Relaxed structures: Fe2AlB2

Films of Fe2AlB2 were cut with (100) or (101) faces. Each has the bulk's composition, and bare surfaces. Indices refer to the conventional cell of the ordered crystal (P4/mbm). The in-plane lattice was held at the bulk's, and all atoms relaxed.

Fe2AlB2 (P4/mbm), spin-polarized, relaxed in PBEsol:
{"group": "P4/mbm", "cell": {"a": 5.553, "c": 2.811}, "sites": [["Al", "2b", 0, 0, 0.5], ["B", "4h", 0.1129, 0.3871, 0.5], ["Fe", "4g", 0.1717, 0.6717, 0]]}

The (100) surface of Fe2AlB2 (P4/mbm), 8.3 Å film, spin-polarized, relaxed in PBEsol:
15
Lattice="5.5531 0 0 0 2.8111 0 0 0 20.466" pbc="T T F"
Fe 3.6 0 6.784
B 2.232 1.406 6.956
Al 0.01 1.406 7.2
B 3.462 1.406 8.177
Fe 1.723 0 8.467
Fe 4.634 0 9.309
B 0.608 1.406 9.576
Al 2.777 1.406 10.233
B 4.945 1.406 10.89
Fe 0.919 0 11.157
Fe 3.83 0 11.999
B 2.091 1.406 12.289
Al 5.543 1.406 13.266
B 3.321 1.406 13.51
Fe 1.953 0 13.682

The (100) surface of Fe2AlB2 (P4/mbm), 8.3 Å film, spin-polarized, relaxed in r2SCAN (doubtful):
15
Lattice="5.5462 0 0 0 2.86 0 0 0 20.466" pbc="T T F"
Fe 3.58 0 6.663
B 2.176 1.43 6.963
Al 0.018 1.43 7.241
B 3.441 1.43 8.126
Fe 1.765 0 8.475
Fe 4.602 0 9.263
B 0.607 1.43 9.593
Al 2.773 1.43 10.233
B 4.939 1.43 10.873
Fe 0.944 0 11.203
Fe 3.782 0 11.991
B 2.105 1.43 12.34
Al 5.528 1.43 13.225
B 3.37 1.43 13.503
Fe 1.966 0 13.803

The (101) surface of Fe2AlB2 (P4/mbm), 8.8 Å film, spin-polarized, relaxed in PBEsol:
35
Lattice="5.5531 0 0 0 6.2241 0 0 0 21.362" pbc="T T F"
Fe 4.641 1.482 6.661
Al 0.065 5.549 6.802
B 2.209 4.936 6.851
B 3.487 6.098 7.043
Fe 1.042 3.46 7.552
B 0.61 1.331 7.83
Al 2.739 1.818 7.945
Fe 3.691 4.175 7.892
B 4.89 2.463 8.358
Fe 1.812 5.859 8.69
Fe 4.594 0.334 9.063
B 2.144 3.761 9.176
Al 5.551 4.338 9.455
B 3.411 4.904 9.745
Fe 0.939 2.046 9.821
Fe 3.721 2.832 10.244
B 0.628 0.031 10.404
Al 2.777 0.592 10.681
B 4.925 1.153 10.958
Fe 1.832 4.576 11.117
Fe 4.614 5.362 11.541
B 2.142 2.504 11.616
Al 0.002 3.07 11.907
B 3.409 3.647 12.186
Fe 0.959 0.85 12.299
Fe 3.741 1.549 12.672
B 0.663 4.944 13.004
Al 2.814 5.59 13.417
Fe 1.862 3.233 13.47
B 4.943 6.077 13.532
Fe 4.511 3.947 13.81
B 2.066 1.31 14.319
B 3.344 2.472 14.511
Al 5.488 1.859 14.56
Fe 0.912 5.926 14.701

The (101) surface of Fe2AlB2 (P4/mbm), 8.8 Å film, spin-polarized, relaxed in r2SCAN (doubtful):
35
Lattice="5.5462 0 0 0 6.2398 0 0 0 21.362" pbc="T T F"
Fe 4.678 1.686 6.523
B 2.208 4.998 6.768
Al 0.042 5.593 6.787
B 3.461 6.117 7.047
Fe 1.041 3.443 7.411
Fe 3.701 4.117 7.786
B 0.625 1.329 7.852
Al 2.754 1.83 8.026
B 4.935 2.486 8.395
Fe 1.812 5.9 8.616
Fe 4.593 0.386 8.994
B 2.153 3.787 9.131
Al 5.545 4.37 9.424
B 3.403 4.918 9.704
Fe 0.959 2.098 9.859
Fe 3.734 2.849 10.241
B 0.621 0.039 10.397
Al 2.773 0.593 10.681
B 4.925 1.147 10.965
Fe 1.813 4.577 11.121
Fe 4.587 5.328 11.503
B 2.143 2.509 11.658
Al 0.001 3.057 11.938
B 3.393 3.639 12.23
Fe 0.953 0.801 12.368
Fe 3.735 1.527 12.746
B 0.612 4.941 12.967
Al 2.792 5.597 13.336
B 4.921 6.098 13.51
Fe 1.845 3.31 13.576
Fe 4.505 3.984 13.951
B 2.085 1.31 14.315
Al 5.504 1.834 14.575
B 3.338 2.429 14.594
Fe 0.868 5.741 14.839
